Crystal record: BaCuZnIn (R3m)

BaCuZnIn was built from BaPtZnIn (R3m) by replacing Pt by Cu.

Our DFT code relaxed the cell in r2SCAN, with our DFT code's soft PAW datasets, plane waves to 500 eV, Gaussian smearing of 0.1 eV. A copy was also relaxed with PBEsol (our DFT code).

Computing times, on virtual CPUs of a shared AMD EPYC server
Method | k-points | One run
r2SCAN (our DFT code) | 10×10×10 | 1.9 min on 1 CPU
PBEsol (our DFT code) | 10×10×10 | 52 s on 1 CPU
MS-B86bl (VASP) | 10×10×10 | not given
r2SCAN+rVV10 (VASP) | 10×10×10 | not given
HSE06 (our DFT code) | 8×8×8 | 62 s on 6 CPUs
One run is the wall time to compute the 4-atom cell from scratch, at fixed geometry with those k-points, plus any analysis of its bands, orbitals and charges, which differs between methods.

The plasma energy is the unscreened one, from the bands' slopes on the Fermi surface, which was sampled on a fine grid of its own, and not on the k-mesh. It is not the plasmon's energy, which is shifted by transitions between bands. Among metals that have been measured, Drude fits to optical data mostly come within 10% of such values for simple and noble metals. They are up to about 40% lower for transition metals and their compounds, and lower still for strongly correlated ones. The mean over directions is a root mean square, and can be far from the value in any one direction: here the values in the basal plane and along c differ by a factor of up to 1.6. The resistivity is only the part that phonons cause in a perfect, ordered crystal, by the Boltzmann equation with harmonic phonons and no thermal expansion. In tests, half of 74 compounds measured 1.1 to 2 times r2SCAN's value, or 1.2 to 2.1 times PBEsol's, in part from their defects. A quarter measured more, carbides often several times as much, and a few about a third less than was computed. The mean over directions is the inverse of the mean conductivity, and is near a polycrystal's value.

data_BaCuZnIn
_symmetry_space_group_name_H-M 'R3m'
_symmetry_Int_Tables_number 160
_cell_length_a 4.461
_cell_length_b 4.461
_cell_length_c 18.244
_cell_angle_alpha 90
_cell_angle_beta 90
_cell_angle_gamma 120
loop_
_atom_site_label
_atom_site_fract_x
_atom_site_fract_y
_atom_site_fract_z
Zn1 0 0 0.4681
In1 0 0 0.1889
Ba1 0 0 0.9944
Cu1 0 0 0.8029

At 0 K, r2SCAN finds no imaginary vibration in a supercell of 256 atoms.

Property | r2SCAN | PBEsol
Formation energy (eV/atom) | −0.241 | −0.182
Volume per atom (Å³) | 26.20 | 25.20
Resistivity from phonons at 300 K (mean over directions), in μΩ cm | 40.0 | 35.4
Drude plasma energy (mean over directions), in eV | 4.57 | 4.60

It has no band gap in r2SCAN. It has none in HSE06 either.